Relaxed structures: GaAl3N3As

Hydrostatic pressure was applied to GaAl3N3As. The atoms and the lattice relaxed at each pressure.

GaAl3N3As (Cm), at 2 GPa, relaxed in r2SCAN (our DFT code):
{"group": "Cm", "cell": {"a": 12.264, "b": 3.315, "c": 5.784, "beta": 116.74}, "sites": [["Al", "2a", 0.2756, 0, 0.6004], ["Al", "2a", 0.4751, 0, 0.1063], ["Al", "2a", 0.498, 0.5, 0.7006], ["As", "2a", 0.0666, 0, 0.3945], ["Ga", "2a", 0.2457, 0.5, 0.0834], ["N", "2a", 0.0523, 0.5, 0.8885], ["N", "2a", 0.3026, 0, 0.9633], ["N", "2a", 0.3241, 0.5, 0.5029]]}

GaAl3N3As (Cm), at 2 GPa, relaxed in PBEsol (our DFT code):
{"group": "Cm", "cell": {"a": 12.362, "b": 3.279, "c": 5.816, "beta": 116.89}, "sites": [["Al", "2a", 0.2765, 0, 0.6002], ["Al", "2a", 0.4733, 0, 0.1023], ["Al", "2a", 0.4974, 0.5, 0.7023], ["As", "2a", 0.0676, 0, 0.3995], ["Ga", "2a", 0.2456, 0.5, 0.0831], ["N", "2a", 0.0531, 0.5, 0.8916], ["N", "2a", 0.3021, 0, 0.9613], ["N", "2a", 0.3244, 0.5, 0.4997]]}

GaAl3N3As (Cm), at 2 GPa, relaxed in HSE06 (our DFT code):
{"group": "Cm", "cell": {"a": 12.206, "b": 3.329, "c": 5.757, "beta": 116.63}, "sites": [["Al", "2a", 0.2761, 0, 0.6009], ["Al", "2a", 0.4749, 0, 0.1071], ["Al", "2a", 0.4986, 0.5, 0.701], ["As", "2a", 0.0665, 0, 0.3919], ["Ga", "2a", 0.2454, 0.5, 0.0843], ["N", "2a", 0.0525, 0.5, 0.8879], ["N", "2a", 0.3018, 0, 0.9641], ["N", "2a", 0.3242, 0.5, 0.5029]]}

GaAl3N3As (Cm), at 2 GPa, relaxed in LDA (CP2K):
{"group": "Cm", "cell": {"a": 12.248, "b": 3.256, "c": 5.761, "beta": 116.88}, "sites": [["Al", "2a", 0.276, 0, 0.6], ["Al", "2a", 0.4739, 0, 0.103], ["Al", "2a", 0.4973, 0.5, 0.7018], ["As", "2a", 0.0672, 0, 0.3986], ["Ga", "2a", 0.2457, 0.5, 0.0837], ["N", "2a", 0.0528, 0.5, 0.891], ["N", "2a", 0.3028, 0, 0.9613], ["N", "2a", 0.3244, 0.5, 0.5007]]}

GaAl3N3As (Cm), at 4 GPa, relaxed in r2SCAN (our DFT code):
{"group": "Cm", "cell": {"a": 12.202, "b": 3.304, "c": 5.752, "beta": 116.67}, "sites": [["Al", "2a", 0.2759, 0, 0.6006], ["Al", "2a", 0.4747, 0, 0.1063], ["Al", "2a", 0.4984, 0.5, 0.7009], ["As", "2a", 0.0669, 0, 0.3939], ["Ga", "2a", 0.2454, 0.5, 0.0843], ["N", "2a", 0.0525, 0.5, 0.8885], ["N", "2a", 0.3021, 0, 0.9634], ["N", "2a", 0.3242, 0.5, 0.5021]]}

GaAl3N3As (Cm), at 4 GPa, relaxed in PBEsol (our DFT code):
{"group": "Cm", "cell": {"a": 12.299, "b": 3.267, "c": 5.783, "beta": 116.84}, "sites": [["Al", "2a", 0.2767, 0, 0.6003], ["Al", "2a", 0.4729, 0, 0.1023], ["Al", "2a", 0.4978, 0.5, 0.7026], ["As", "2a", 0.0679, 0, 0.3991], ["Ga", "2a", 0.2452, 0.5, 0.0838], ["N", "2a", 0.0534, 0.5, 0.8919], ["N", "2a", 0.3015, 0, 0.9612], ["N", "2a", 0.3244, 0.5, 0.4988]]}

GaAl3N3As (Cm), at 4 GPa, relaxed in HSE06 (our DFT code):
{"group": "Cm", "cell": {"a": 12.143, "b": 3.317, "c": 5.726, "beta": 116.53}, "sites": [["Al", "2a", 0.2765, 0, 0.6012], ["Al", "2a", 0.4744, 0, 0.1069], ["Al", "2a", 0.499, 0.5, 0.7012], ["As", "2a", 0.0669, 0, 0.3912], ["Ga", "2a", 0.245, 0.5, 0.0851], ["N", "2a", 0.0526, 0.5, 0.8877], ["N", "2a", 0.3013, 0, 0.9642], ["N", "2a", 0.3243, 0.5, 0.5025]]}

GaAl3N3As (Cm), at 4 GPa, relaxed in LDA (CP2K):
{"group": "Cm", "cell": {"a": 12.184, "b": 3.245, "c": 5.727, "beta": 116.81}, "sites": [["Al", "2a", 0.2762, 0, 0.6], ["Al", "2a", 0.4735, 0, 0.1031], ["Al", "2a", 0.4977, 0.5, 0.7021], ["As", "2a", 0.0674, 0, 0.398], ["Ga", "2a", 0.2453, 0.5, 0.0844], ["N", "2a", 0.053, 0.5, 0.8911], ["N", "2a", 0.3023, 0, 0.9613], ["N", "2a", 0.3244, 0.5, 0.4999]]}

GaAl3N3As (Cm), at 6 GPa, relaxed in r2SCAN (our DFT code):
{"group": "Cm", "cell": {"a": 12.14, "b": 3.294, "c": 5.721, "beta": 116.58}, "sites": [["Al", "2a", 0.2762, 0, 0.6007], ["Al", "2a", 0.4742, 0, 0.1062], ["Al", "2a", 0.4988, 0.5, 0.7012], ["As", "2a", 0.0671, 0, 0.3932], ["Ga", "2a", 0.245, 0.5, 0.0851], ["N", "2a", 0.0527, 0.5, 0.8884], ["N", "2a", 0.3015, 0, 0.9634], ["N", "2a", 0.3243, 0.5, 0.5018]]}

GaAl3N3As (Cm), at 6 GPa, relaxed in PBEsol (our DFT code):
{"group": "Cm", "cell": {"a": 12.227, "b": 3.259, "c": 5.746, "beta": 116.72}, "sites": [["Al", "2a", 0.277, 0, 0.6005], ["Al", "2a", 0.4724, 0, 0.1025], ["Al", "2a", 0.4983, 0.5, 0.7028], ["As", "2a", 0.0682, 0, 0.3978], ["Ga", "2a", 0.2448, 0.5, 0.0846], ["N", "2a", 0.0537, 0.5, 0.8918], ["N", "2a", 0.3009, 0, 0.9614], ["N", "2a", 0.3247, 0.5, 0.4986]]}

GaAl3N3As (Cm), at 6 GPa, relaxed in HSE06 (our DFT code):
{"group": "Cm", "cell": {"a": 12.082, "b": 3.307, "c": 5.694, "beta": 116.41}, "sites": [["Al", "2a", 0.2769, 0, 0.6015], ["Al", "2a", 0.4739, 0, 0.1069], ["Al", "2a", 0.4995, 0.5, 0.7013], ["As", "2a", 0.0673, 0, 0.3904], ["Ga", "2a", 0.2447, 0.5, 0.086], ["N", "2a", 0.0525, 0.5, 0.8873], ["N", "2a", 0.3008, 0, 0.9643], ["N", "2a", 0.3245, 0.5, 0.5021]]}

GaAl3N3As (Cm), at 6 GPa, relaxed in LDA (CP2K):
{"group": "Cm", "cell": {"a": 12.121, "b": 3.236, "c": 5.696, "beta": 116.73}, "sites": [["Al", "2a", 0.2765, 0, 0.6002], ["Al", "2a", 0.4731, 0, 0.1033], ["Al", "2a", 0.4981, 0.5, 0.7023], ["As", "2a", 0.0677, 0, 0.3973], ["Ga", "2a", 0.245, 0.5, 0.085], ["N", "2a", 0.0532, 0.5, 0.8911], ["N", "2a", 0.3018, 0, 0.9614], ["N", "2a", 0.3246, 0.5, 0.4995]]}

GaAl3N3As (Cm), at 8 GPa, relaxed in r2SCAN (our DFT code):
{"group": "Cm", "cell": {"a": 12.08, "b": 3.284, "c": 5.69, "beta": 116.46}, "sites": [["Al", "2a", 0.2766, 0, 0.601], ["Al", "2a", 0.4738, 0, 0.1062], ["Al", "2a", 0.4992, 0.5, 0.7014], ["As", "2a", 0.0675, 0, 0.3923], ["Ga", "2a", 0.2446, 0.5, 0.0859], ["N", "2a", 0.0528, 0.5, 0.8881], ["N", "2a", 0.301, 0, 0.9636], ["N", "2a", 0.3245, 0.5, 0.5014]]}

GaAl3N3As (Cm), at 8 GPa, relaxed in PBEsol (our DFT code):
{"group": "Cm", "cell": {"a": 12.154, "b": 3.253, "c": 5.71, "beta": 116.56}, "sites": [["Al", "2a", 0.2774, 0, 0.6008], ["Al", "2a", 0.472, 0, 0.1028], ["Al", "2a", 0.4989, 0.5, 0.703], ["As", "2a", 0.0685, 0, 0.3965], ["Ga", "2a", 0.2444, 0.5, 0.0855], ["N", "2a", 0.0538, 0.5, 0.8913], ["N", "2a", 0.3002, 0, 0.9617], ["N", "2a", 0.3249, 0.5, 0.4984]]}

GaAl3N3As (Cm), at 8 GPa, relaxed in HSE06 (our DFT code):
{"group": "Cm", "cell": {"a": 12.02, "b": 3.298, "c": 5.665, "beta": 116.26}, "sites": [["Al", "2a", 0.2773, 0, 0.602], ["Al", "2a", 0.4733, 0, 0.1069], ["Al", "2a", 0.4999, 0.5, 0.7014], ["As", "2a", 0.0678, 0, 0.3895], ["Ga", "2a", 0.2442, 0.5, 0.0869], ["N", "2a", 0.0525, 0.5, 0.8869], ["N", "2a", 0.3002, 0, 0.9645], ["N", "2a", 0.3247, 0.5, 0.502]]}

GaAl3N3As (Cm), at 8 GPa, relaxed in LDA (CP2K):
{"group": "Cm", "cell": {"a": 12.057, "b": 3.227, "c": 5.664, "beta": 116.62}, "sites": [["Al", "2a", 0.2769, 0, 0.6005], ["Al", "2a", 0.4727, 0, 0.1034], ["Al", "2a", 0.4985, 0.5, 0.7024], ["As", "2a", 0.068, 0, 0.3963], ["Ga", "2a", 0.2446, 0.5, 0.0857], ["N", "2a", 0.0533, 0.5, 0.8909], ["N", "2a", 0.3013, 0, 0.9615], ["N", "2a", 0.3247, 0.5, 0.4993]]}
